Relaxed structures: WMo2

In WMo2, every W atom was replaced by Nb or Ta. Each began in the structure of WMo2, and the atoms and the lattice relaxed within its symmetry.

WMo2 (I4/mmm), relaxed in PBEsol (VASP):
{"group": "I4/mmm", "cell": {"a": 3.138, "c": 9.423}, "sites": [["Mo", "4e", 0, 0, 0.3333], ["W", "2a", 0, 0, 0]]}

NbMo2 (I4/mmm), relaxed in PBEsol (VASP):
{"group": "I4/mmm", "cell": {"a": 3.169, "c": 9.559}, "sites": [["Mo", "4e", 0, 0, 0.3298], ["Nb", "2a", 0, 0, 0]]}

TaMo2 (I4/mmm), held on the lattice of WMo2, relaxed in PBEsol (VASP):
{"group": "I4/mmm", "cell": {"a": 3.138, "c": 9.423}, "sites": [["Mo", "4e", 0, 0, 0.3297], ["Ta", "2a", 0, 0, 0]]}
